Relaxed structures: HfCoSi

Biaxial strain was applied to HfCoSi in the (110) plane. Positive strain is tensile. Indices refer to the conventional cell of the ordered crystal (F-43m). The atoms and the rest of the lattice relaxed, so that the only stress is the imposed one.

HfCoSi (F-43m), -0.75% biaxial strain in the (110) plane, spin-polarized, relaxed in PBEsol (VASP):
{"group": "Imm2", "cell": {"a": 4.013, "b": 4.078, "c": 5.675}, "sites": [["Co", "2a", 0, 0, 0.9987], ["Hf", "2b", 0, 0.5, 0.7515], ["Si", "2b", 0, 0.5, 0.2499]]}

HfCoSi (F-43m), -1.5% biaxial strain in the (110) plane, spin-polarized, relaxed in PBEsol (VASP):
{"group": "Imm2", "cell": {"a": 3.983, "b": 4.112, "c": 5.633}, "sites": [["Co", "2a", 0, 0, 0.0029], ["Hf", "2b", 0, 0.5, 0.2471], ["Si", "2b", 0, 0.5, 0.75]]}

HfCoSi (F-43m), -2.25% biaxial strain in the (110) plane, spin-polarized, relaxed in PBEsol (VASP):
{"group": "Imm2", "cell": {"a": 3.953, "b": 4.144, "c": 5.59}, "sites": [["Co", "2a", 0, 0, 0.0045], ["Hf", "2b", 0, 0.5, 0.2458], ["Si", "2b", 0, 0.5, 0.7498]]}

HfCoSi (F-43m), -2.25% biaxial strain in the (110) plane, other dimensions held, spin-polarized, relaxed in PBEsol (VASP):
{"group": "Imm2", "cell": {"a": 3.953, "b": 4.043, "c": 5.59}, "sites": [["Co", "2a", 0, 0, 0.0018], ["Hf", "2b", 0, 0.5, 0.2479], ["Si", "2b", 0, 0.5, 0.7503]]}
